Relaxed structures: Ti2SiGe

In Ti2SiGe, every Ti atom was replaced by Mo, Ta or W. Each began in the structure of Ti2SiGe, and the atoms and the lattice relaxed within its symmetry.

Ti2SiGe (Cmmm), relaxed in LDA (VASP):
{"group": "Cmmm", "cell": {"a": 3.612, "b": 4.288, "c": 7.496}, "sites": [["Ge", "2d", 0, 0, 0.5], ["Si", "2a", 0, 0, 0], ["Ti", "4l", 0, 0.5, 0.2415]]}

Ti2SiGe (Cmmm), relaxed in rSCAN (VASP):
{"group": "Cmmm", "cell": {"a": 3.646, "b": 4.428, "c": 7.539}, "sites": [["Ge", "2d", 0, 0, 0.5], ["Si", "2a", 0, 0, 0], ["Ti", "4l", 0, 0.5, 0.2411]]}

Ti2SiGe (Cmmm), relaxed in r2SCAN-L (VASP):
{"group": "Cmmm", "cell": {"a": 3.661, "b": 4.45, "c": 7.522}, "sites": [["Ge", "2d", 0, 0, 0.5], ["Si", "2a", 0, 0, 0], ["Ti", "4l", 0, 0.5, 0.2402]]}

Mo2SiGe (Cmmm), unstable to distortion according to a learned potential, relaxed in PBEsol (our DFT code):
{"group": "Cmmm", "cell": {"a": 3.224, "b": 4.616, "c": 7.89}, "sites": [["Ge", "2d", 0, 0, 0.5], ["Mo", "4l", 0, 0.5, 0.2415], ["Si", "2a", 0, 0, 0]]}

Mo2SiGe (Cmmm), unstable to distortion according to a learned potential, relaxed in LDA (VASP):
{"group": "Cmmm", "cell": {"a": 3.21, "b": 4.606, "c": 7.854}, "sites": [["Ge", "2d", 0, 0, 0.5], ["Mo", "4l", 0, 0.5, 0.2414], ["Si", "2a", 0, 0, 0]]}

Mo2SiGe (Cmmm), unstable to distortion according to a learned potential, relaxed in r2SCAN-L (VASP):
{"group": "Cmmm", "cell": {"a": 3.317, "b": 4.665, "c": 7.791}, "sites": [["Ge", "2d", 0, 0, 0.5], ["Mo", "4l", 0, 0.5, 0.2397], ["Si", "2a", 0, 0, 0]]}

Ta2SiGe (Cmmm), unstable to distortion according to a learned potential, relaxed in LDA (VASP):
{"group": "Cmmm", "cell": {"a": 3.536, "b": 4.692, "c": 7.583}, "sites": [["Ge", "2d", 0, 0, 0.5], ["Si", "2a", 0, 0, 0], ["Ta", "4l", 0, 0.5, 0.2412]]}

Ta2SiGe (Cmmm), unstable to distortion according to a learned potential, relaxed in r2SCAN-L (VASP):
{"group": "Cmmm", "cell": {"a": 3.593, "b": 4.781, "c": 7.595}, "sites": [["Ge", "2d", 0, 0, 0.5], ["Si", "2a", 0, 0, 0], ["Ta", "4l", 0, 0.5, 0.2396]]}

W2SiGe (Cmmm), unstable to distortion according to a learned potential, relaxed in LDA (VASP):
{"group": "Cmmm", "cell": {"a": 3.202, "b": 4.581, "c": 7.986}, "sites": [["Ge", "2d", 0, 0, 0.5], ["Si", "2a", 0, 0, 0], ["W", "4l", 0, 0.5, 0.2419]]}

W2SiGe (Cmmm), unstable to distortion according to a learned potential, relaxed in rSCAN (VASP):
{"group": "Cmmm", "cell": {"a": 3.237, "b": 4.597, "c": 7.986}, "sites": [["Ge", "2d", 0, 0, 0.5], ["Si", "2a", 0, 0, 0], ["W", "4l", 0, 0.5, 0.2417]]}

W2SiGe (Cmmm), unstable to distortion according to a learned potential, relaxed in r2SCAN-L (VASP):
{"group": "Cmmm", "cell": {"a": 3.254, "b": 4.636, "c": 8.019}, "sites": [["Ge", "2d", 0, 0, 0.5], ["Si", "2a", 0, 0, 0], ["W", "4l", 0, 0.5, 0.2406]]}

W2SiGe (Cmmm), held on the lattice of Ti2SiGe, relaxed in r2SCAN (our DFT code):
{"group": "Cmmm", "cell": {"a": 3.656, "b": 4.404, "c": 7.552}, "sites": [["Ge", "2d", 0, 0, 0.5], ["Si", "2a", 0, 0, 0], ["W", "4l", 0, 0.5, 0.2353]]}

W2SiGe (Cmmm), held on the lattice of Ti2SiGe, relaxed in PBEsol (our DFT code):
{"group": "Cmmm", "cell": {"a": 3.636, "b": 4.34, "c": 7.526}, "sites": [["Ge", "2d", 0, 0, 0.5], ["Si", "2a", 0, 0, 0], ["W", "4l", 0, 0.5, 0.2364]]}

W2SiGe (Cmmm), held on the lattice of Ti2SiGe, relaxed in LDA (VASP):
{"group": "Cmmm", "cell": {"a": 3.613, "b": 4.287, "c": 7.497}, "sites": [["Ge", "2d", 0, 0, 0.5], ["Si", "2a", 0, 0, 0], ["W", "4l", 0, 0.5, 0.2369]]}

W2SiGe (Cmmm), held on the lattice of Ti2SiGe, relaxed in r2SCAN-L (VASP):
{"group": "Cmmm", "cell": {"a": 3.661, "b": 4.45, "c": 7.522}, "sites": [["Ge", "2d", 0, 0, 0.5], ["Si", "2a", 0, 0, 0], ["W", "4l", 0, 0.5, 0.2342]]}
